Relaxed structures: LiF2H

In LiF2H, every Li atom was replaced by Na, K or Ag. Each began in the structure of LiF2H, and the atoms and the lattice relaxed within its symmetry.

LiF2H (R-3m), relaxed in r2SCAN+rVV10 (VASP):
{"group": "R-3m", "cell": {"a": 2.924, "c": 13.115}, "sites": [["F", "6c", 0, 0, 0.4134], ["H", "3b", 0, 0, 0.5], ["Li", "3a", 0, 0, 0]]}

NaF2H (R-3m), relaxed in r2SCAN+rVV10 (VASP):
{"group": "R-3m", "cell": {"a": 3.365, "c": 13.74}, "sites": [["F", "6c", 0, 0, 0.4173], ["H", "3b", 0, 0, 0.5], ["Na", "3a", 0, 0, 0]]}

KF2H (R-3m), relaxed in r2SCAN+rVV10 (VASP):
{"group": "R-3m", "cell": {"a": 4.007, "c": 14.338}, "sites": [["F", "6c", 0, 0, 0.4206], ["H", "3b", 0, 0, 0.5], ["K", "3a", 0, 0, 0]]}
